Monoclinic ErSmFe17C2 from first principles

The starting structure is Materials Project mp-1219129.

VASP relaxed the atoms and the lattice in PBE, with PBE PAW potentials (C, Fe_pv, Sm_3, Er_3), a 520 eV cutoff, Gaussian smearing of 0.1 eV and 4×4×4 k-points along the computed cell's own vectors. The spins are collinear and spin–orbit coupling is left out, so no moment has an orbital part. An atom's moment is the part within a sphere round it, so the atoms' moments needn't add up to the cell's. In a test, such moments on V to Ni lay typically 0.2 to 0.4 μB from measured ordered moments.

Computing times, on virtual CPUs of a shared Intel Xeon server
Method | k-points | Work | Runs | Total CPU time
PBE (VASP) | 4×4×4 | 1 cell of 21 atoms, relaxed | 2 | 3.3 h
A total includes any relaxation, mostly from another method's geometry, and further runs for band edges, spin states, other properties or references, whose cells and meshes can differ.

The 4f electrons of Sm are frozen in the core, as in Sm³⁺, so no computed moment includes theirs. By Hund's rules the free ion has 0.71 μB, from spin and orbit together, and a crystal's field can lower that. The 4f electrons of Er are frozen in the core, as in Er³⁺, so no computed moment includes theirs. By Hund's rules the free ion has 9 μB, from spin and orbit together, and a crystal's field can lower that. The PBE formation energy is against the pure elements, each relaxed by the same method, and has no fitted corrections. In a test on known compounds, such values lay typically 0.05 eV per atom from measured enthalpies, and over 0.18 in one case of ten. It doesn't show whether the crystal is stable against other compounds.

The crystal is monoclinic (Cm). Its 21-atom cell in POSCAR format:
ErSmFe17C2
1.0
4.8134 -4.2973 -0.0004
4.8134 4.2973 -0.0004
-0.9689 0 6.4041
C Fe Sm Er
2 17 1 1
Direct
0.9944 0.5027 0.4978
0.5027 0.9944 0.4978
0.9033 0.9033 0.0969
0.0959 0.0959 0.905
0.9969 0.7155 0.7145
0.2858 0.0011 0.2851
0.7169 0.2838 0.0013
0.7155 0.9969 0.7145
0.2838 0.7169 0.0013
0.0011 0.2858 0.2851
0.8518 0.3449 0.6585
0.3449 0.8518 0.6585
0.3455 0.3455 0.1463
0.1459 0.6569 0.341
0.6569 0.1459 0.341
0.6562 0.6562 0.8574
0.5001 0 0.0003
0 0.5001 0.0003
0.0007 0.0007 0.5005
0.3483 0.3483 0.6636
0.6534 0.6534 0.3333

Spin moments in μB, without the 4f electrons of Sm and Er, in the same order of atoms:
PBE: −0.14 −0.14 2.61 2.61 1.71 1.71 2.38 1.71 2.38 1.71 2.08 2.08 2.56 2.08 2.08 2.55 2.30 2.30 2.50 −0.24 −0.39

Net spin moment of the 21-atom cell, without the 4f electrons of Sm and Er: PBE gives 35.61 μB
Formation energy: PBE gives −0.053 eV/atom
Volume: PBE gives 12.62 Å³ per atom

In PBE the state given has antiparallel spins that don't cancel, and no gap or one of under 0.1 eV. Its spins started with sizes of 3 μB on Fe. The crystal was relaxed from a start with parallel spins. No other order was tried, so the true one is left open. The relaxation kept the symmetry of the atoms and their starting spins. Any distortions of under 0.02 Å were then averaged out.